Mg4Pt3AuAlGa (P1)

This crystal was modelled from Mg2Pt2Ga (Immm) by replacing 25% of the Pt by Au in an ordered pattern, then replacing 50% of the Ga by Al in an ordered pattern.

Method
We optimised the atoms and lattice with plane-wave r2SCAN in our DFT code. For comparison we relaxed it with PBEsol (our DFT code), the machine-learned potential PET-OMat-S and the hybrid HISS (our DFT code).

Computing times, on virtual CPUs of a shared AMD EPYC server
Method | k-points | One run
r2SCAN (our DFT code) | 7×7×7 | 3.1 min on 2 CPUs
PBEsol (our DFT code) | 7×7×7 | 4.1 min on 1 CPU
OFR2 (VASP) | 7×7×7 | not given
r2SCAN+SOC (our DFT code) | 7×7×7 | 2.1 min on 6 CPUs
HSE06 (our DFT code) | 7×7×7 | 1.8 min on 12 CPUs
HISS (our DFT code) | 7×7×7 | 1.8 min on 12 CPUs
PET-OMat-S | n/a | under 1 s on 1 CPU
One run is the wall time to compute the 10-atom cell from scratch, at fixed geometry with those k-points, plus any analysis of its bands, orbitals and charges, which differs between methods.

HISS tends to make a metal's bands too wide and its moments too large, so a GGA is often nearer to measurement. HISS is a doubly range-separated hybrid on PBE, with exact exchange only at middle range. The density of states is a broadened average over interpolated bands, and can be 20% or more from the value at the Fermi level itself.

Structure
The crystal is triclinic (P1). Its primitive cell in fractional coordinates:
a, b, c = 5.22, 5.222, 7.786 Å; α, β, γ = 83.15°, 104.54°, 63.39°
Mg 0.8482 0.6955 0.1621
Mg 0.3436 0.6895 0.6444
Mg 0.6649 0.299 0.3559
Mg 0.1451 0.3139 0.8386
Al 0.7309 0.9987 0.75
Ga 0.2539 0.0191 0.2488
Au 0.2677 0.7292 0.9977
Pt 0.7553 0.7463 0.5022
Pt 0.7543 0.2439 0.9983
Pt 0.2361 0.2647 0.5019

Properties
Property | Method and value
Formation energy (eV/atom) | r2SCAN gives −0.777, PBEsol gives −0.718, PET-OMat-S gives −0.724
Volume per atom (Å³) | r2SCAN gives 17.70, PBEsol gives 17.57, PET-OMat-S gives 18.13, HISS gives 17.71
Bulk modulus (GPa) | PBEsol gives 105, PET-OMat-S gives 92
Density of states within 0.4 eV of E_F (states/eV per atom) | r2SCAN gives 0.30, PBEsol gives 0.31, HISS gives 0.25
Shear modulus (GPa) | PBEsol gives 45, PET-OMat-S gives 34
Debye temperature from elasticity (K) | PBEsol gives 283, PET-OMat-S gives 246

It has no band gap in r2SCAN. It has none in HSE06 or HISS either. Local-orbital optB88-vdW in the program CP2K has no result, as its relaxation didn't settle in 14 steps.

Stability
At 0 K, r2SCAN finds no imaginary vibration at the zone centre.